Relaxed structures: Gd3Ni3AlGa2

In Gd3Ni3AlGa2, every Ni atom was replaced by Fe or Pd. Each began in the structure of Gd3Ni3AlGa2, and the atoms and the lattice relaxed within its symmetry.

Gd3Pd3AlGa2 (Amm2), held on the lattice of Gd3Ni3AlGa2, spin-polarized, relaxed in PBEsol (VASP):
{"group": "Amm2", "cell": {"a": 3.867, "b": 11.913, "c": 6.849}, "sites": [["Al", "2b", 0.5, 0, 0.7619], ["Ga", "4e", 0.5, 0.122, 0.1196], ["Gd", "2a", 0, 0, 0.4118], ["Gd", "4d", 0, 0.2114, 0.7929], ["Pd", "2a", 0, 0, 0.9946], ["Pd", "4e", 0.5, 0.1642, 0.5034]]}
